Computed properties of RuTiAl2 (Fm-3m)

This crystal was built from RuNiAl2 (Fm-3m; itself made from NiAl by substitution) by replacing Ni by Ti.

Method
The geometry is from PBEsol (VASP, 450 eV cutoff) under symmetry constraints. Values from the machine-learned potential MACE-MPA-0 follow a separate relaxation.

Computing times, on virtual CPUs of a shared server
Method | k-points | One run
PBEsol (VASP) | 11×11×11 | not given
r2SCAN (GPAW) | 11×11×11 | 4.2 min on 4 CPUs
MACE-MPA-0 | n/a | under 1 s on 1 CPU
One run is the wall time to compute the 4-atom cell from scratch, at fixed geometry with those k-points, plus any analysis of its bands, orbitals and charges, which differs between methods.

A machine-learned potential finds that this structure, once disturbed, distorts and gains at least 73 meV per atom. The plasma energy is the unscreened one, from the bands' slopes on the Fermi surface, which was sampled on a fine grid of its own, and not on the k-mesh. It is not the plasmon's energy, which is shifted by transitions between bands. Among metals that have been measured, Drude fits to optical data mostly come within 10% of such values for simple and noble metals. They are up to about 40% lower for transition metals and their compounds, and lower still for strongly correlated ones. Bulk RuTiAl2 was computed with parallel spins. At its relaxed geometry under PBEsol, the lower of two antiparallel starts ends within 15 meV per magnetic atom, so the true order is left open.

Structure
The crystal is cubic (Fm-3m). Its primitive cell in JSON:
{"lattice_angstrom": [[0.0, 3.0582, 3.0582], [3.0582, 0.0, 3.0582], [3.0582, 3.0582, 0.0]], "species": ["Al", "Al", "Ti", "Ru"], "fractional": [[0.25, 0.25, 0.25], [0.75, 0.75, 0.75], [0.0, 0.0, 0.0], [0.5, 0.5, 0.5]]}

Properties
Property | Method and value
Formation energy (eV/atom) | PBEsol gives −0.445, MACE-MPA-0 gives −0.468
Spin moment per atom (μB) | PBEsol gives 0.11
Volume per atom (Å³) | PBEsol gives 14.30, MACE-MPA-0 gives 14.74
Drude plasma energy (mean over directions), in eV | PBEsol gives 4.27

It has no band gap in PBEsol, and the states at the Fermi level are mainly Ti d and Ru d.

Stability
At 0 K, PBEsol finds it unstable against strain.